Relaxed structures: Ti

Biaxial strain was applied to pure Ti in the (111) plane. Positive strain is tensile. The atoms and the rest of the lattice relaxed, so that the only stress is the imposed one.

Ti (Fm-3m), relaxed in optB86b-vdW (VASP):
{"group": "Fm-3m", "cell": {"a": 4.072}, "sites": [["Ti", "4a", 0, 0, 0]]}

Ti (Fm-3m), -0.8% biaxial strain in the (111) plane, relaxed in PBEsol (our DFT code):
{"group": "R-3m", "cell": {"a": 2.846, "c": 7.072}, "sites": [["Ti", "3a", 0, 0, 0]]}

Ti (Fm-3m), -0.8% biaxial strain in the (111) plane, relaxed in optB86b-vdW (VASP):
{"group": "R-3m", "cell": {"a": 2.856, "c": 7.1}, "sites": [["Ti", "3a", 0, 0, 0]]}

Ti (Fm-3m), -0.8% biaxial strain in the (111) plane, relaxed in r2SCAN (our DFT code):
{"group": "R-3m", "cell": {"a": 2.883, "c": 7.155}, "sites": [["Ti", "3a", 0, 0, 0]]}

Ti (Fm-3m), -0.8% biaxial strain in the (111) plane, relaxed in PBE (SIESTA):
{"group": "R-3m", "cell": {"a": 2.885, "c": 7.164}, "sites": [["Ti", "3a", 0, 0, 0]]}

Ti (Fm-3m), +0.8% biaxial strain in the (111) plane, relaxed in PBEsol (our DFT code):
{"group": "R-3m", "cell": {"a": 2.892, "c": 6.981}, "sites": [["Ti", "3a", 0, 0, 0]]}

Ti (Fm-3m), +0.8% biaxial strain in the (111) plane, relaxed in optB86b-vdW (VASP):
{"group": "R-3m", "cell": {"a": 2.902, "c": 7.007}, "sites": [["Ti", "3a", 0, 0, 0]]}

Ti (Fm-3m), +0.8% biaxial strain in the (111) plane, relaxed in r2SCAN (our DFT code):
{"group": "R-3m", "cell": {"a": 2.929, "c": 7.081}, "sites": [["Ti", "3a", 0, 0, 0]]}

Ti (Fm-3m), +0.8% biaxial strain in the (111) plane, relaxed in PBE (SIESTA):
{"group": "R-3m", "cell": {"a": 2.931, "c": 7.088}, "sites": [["Ti", "3a", 0, 0, 0]]}

Ti (Fm-3m), +1.6% biaxial strain in the (111) plane, relaxed in PBEsol (our DFT code):
{"group": "R-3m", "cell": {"a": 2.915, "c": 6.939}, "sites": [["Ti", "3a", 0, 0, 0]]}

Ti (Fm-3m), +1.6% biaxial strain in the (111) plane, relaxed in optB86b-vdW (VASP):
{"group": "R-3m", "cell": {"a": 2.926, "c": 6.964}, "sites": [["Ti", "3a", 0, 0, 0]]}

Ti (Fm-3m), +1.6% biaxial strain in the (111) plane, relaxed in r2SCAN (our DFT code):
{"group": "R-3m", "cell": {"a": 2.952, "c": 7.044}, "sites": [["Ti", "3a", 0, 0, 0]]}

Ti (Fm-3m), +1.6% biaxial strain in the (111) plane, relaxed in PBE (SIESTA):
{"group": "R-3m", "cell": {"a": 2.954, "c": 7.048}, "sites": [["Ti", "3a", 0, 0, 0]]}

Ti (Fm-3m), +1.6% biaxial strain in the (111) plane, other dimensions held, relaxed in PBEsol (our DFT code):
{"group": "R-3m", "cell": {"a": 2.915, "c": 7.027}, "sites": [["Ti", "3a", 0, 0, 0]]}

Ti (Fm-3m), +1.6% biaxial strain in the (111) plane, other dimensions held, relaxed in optB86b-vdW (VASP):
{"group": "R-3m", "cell": {"a": 2.926, "c": 7.053}, "sites": [["Ti", "3a", 0, 0, 0]]}

Ti (Fm-3m), +1.6% biaxial strain in the (111) plane, other dimensions held, relaxed in r2SCAN (our DFT code):
{"group": "R-3m", "cell": {"a": 2.952, "c": 7.118}, "sites": [["Ti", "3a", 0, 0, 0]]}

Ti (Fm-3m), +1.6% biaxial strain in the (111) plane, other dimensions held, relaxed in PBE (SIESTA):
{"group": "R-3m", "cell": {"a": 2.954, "c": 7.123}, "sites": [["Ti", "3a", 0, 0, 0]]}
